NiAuCu2In2 (P3m1)

The starting structure is that of Cu2In (P6_3/mmc), with 1/4 of the Cu replaced by Ni and 1/4 of the Cu replaced by Au in one ordered arrangement.

Quantum ESPRESSO relaxed the cell in PBEsol, with GBRV 1.5 ultrasoft PBEsol pseudopotentials, cutoffs of 50 Ry for the orbitals and 400 Ry for the density, and Gaussian smearing of 0.1 eV. A copy was also relaxed with the machine-learned potential MACE-MPA-0.

Computing times, on virtual CPUs of a shared server
Method | k-points | One run
PBEsol (Quantum ESPRESSO) | 10×10×7 | 1.9 min on 8 CPUs
r2SCAN (GPAW) | 10×10×7 | not given
MACE-MPA-0 | n/a | under 1 s on 1 CPU
One run is the wall time to compute the 6-atom cell from scratch, at fixed geometry with those k-points, plus any analysis of its bands, orbitals and charges, which differs between methods.

The density of states is a broadened average over interpolated bands, and can be 20% or more from the value at the Fermi level itself. The properties listed below are for a state with no moment on Ni.

data_NiAuCu2In2
_symmetry_space_group_name_H-M 'P3m1'
_symmetry_Int_Tables_number 156
_cell_length_a 4.38
_cell_length_b 4.38
_cell_length_c 5.411
_cell_angle_alpha 90
_cell_angle_beta 90
_cell_angle_gamma 120
loop_
_atom_site_label
_atom_site_fract_x
_atom_site_fract_y
_atom_site_fract_z
Ni1 0.6667 0.3333 0.2122
Cu1 0 0 0.484
Cu2 0.3333 0.6667 0.8121
In1 0.6667 0.3333 0.7023
In2 0.3333 0.6667 0.3009
Au1 0 0 0.9885

Property | PBEsol | MACE-MPA-0
Formation energy (eV/atom) | −0.064 | −0.036
Volume per atom (Å³) | 14.98 | 15.84
Bulk modulus (GPa) | n/a | 111
Density of states at E_F (states/eV per atom) | 0.29 | n/a
Shear modulus (GPa) | n/a | 23
Debye temperature from elasticity (K) | n/a | 196

It has no band gap in PBEsol.

At 0 K, MACE-MPA-0 finds a vibration that is very soft or unstable.